Trigonal CaCuMnF6 from first principles

The starting structure is that of LiCaNiF6 (P-31c), with Ni replaced by Mn, and Li replaced by Cu.

Method
VASP relaxed the atoms and the lattice in PBE+U, with PBE PAW potentials (F, Ca_pv, Mn_pv, Cu), a 520 eV cutoff, Gaussian smearing of 0.05 eV, U = 3.9 eV on Mn d and 5×5×2 k-points along the computed cell's own vectors. r2SCAN was run once at that geometry, with no U, from the same starting spins. The spins are collinear and spin–orbit coupling is left out, so no moment has an orbital part. An atom's moment is the part within a sphere round it, so the atoms' moments needn't add up to the cell's. In a test, such moments on V to Ni lay typically 0.2 to 0.4 μB from measured ordered moments. In a test, a search of spin orders like the one below ended with antiparallel spins for three in four known antiferromagnets, and with parallel ones for seven in eight ferromagnets.

Computing times, on virtual CPUs of a shared server
Method | k-points | Work | Runs | Total CPU time
PBE+U (VASP) | 5×5×2 | 1 cell of 18 atoms, relaxed | 8 | 4.9 h
r2SCAN (VASP) | 5×5×2 | 1 cell of 18 atoms, fixed geometry | 1 | 52 min
A total includes any relaxation, mostly from another method's geometry, and further runs for band edges, spin states, other properties or references, whose cells and meshes can differ.

A machine-learned potential finds that the relaxed structure, once disturbed, distorts and gains about 11 meV per atom or more. In a metal, r2SCAN tends to overstate moments. The PBE+U formation energy is against the pure elements, each relaxed by the same method but with no U on Mn. It includes the fitted corrections of Wang et al. (2021) that the Materials Project uses: −0.462 eV for each F and −1.668 eV for each Mn. In a test on known compounds, such values lay typically 0.05 eV per atom from measured enthalpies, and over 0.18 in one case of ten. It doesn't show whether the crystal is stable against other compounds.

Structure
The crystal is trigonal, P-31c (No. 163), with a = 5.433 Å, c = 9.800 Å. These and the sites are of the conventional cell, and the computed one has 18 atoms.

Element | Site | Position | Spin moment in PBE+U (μB) | Spin moment in r2SCAN (μB)
F | 12i | 0.0093, 0.3513, 0.1360 | −0.02 | 0.00
Ca | 2b | 0, 0, 0 | 0.01 | 0.01
Mn | 2d | 2/3, 1/3, 1/4 | 4.64 | 4.53
Cu | 2c | 1/3, 2/3, 1/4 | −0.72 | −0.70

Results
Net spin moment of the 18-atom cell: PBE+U gives 8.00 μB, r2SCAN gives 8.00 μB
Formation energy: PBE+U gives −2.975 eV/atom
Volume: PBE+U gives 13.92 Å³ per atom

In PBE+U the state given has antiparallel spins that don't cancel, and no gap or one of under 0.1 eV. Its spins started with sizes of 5 μB on Mn and 1 μB on Cu. The crystal was first relaxed from a start with parallel spins, and two other patterns of signs were then tried at that geometry. The lower lay 14 meV per atom of Cu or Mn below the first state, so it was relaxed in its turn and is the one given. The first had parallel spins, with a net moment of 12.00 μB for this cell. An order that wasn't tried may lie lower. The relaxation kept the symmetry of the atoms and their starting spins. Any distortions of under 0.02 Å were then averaged out.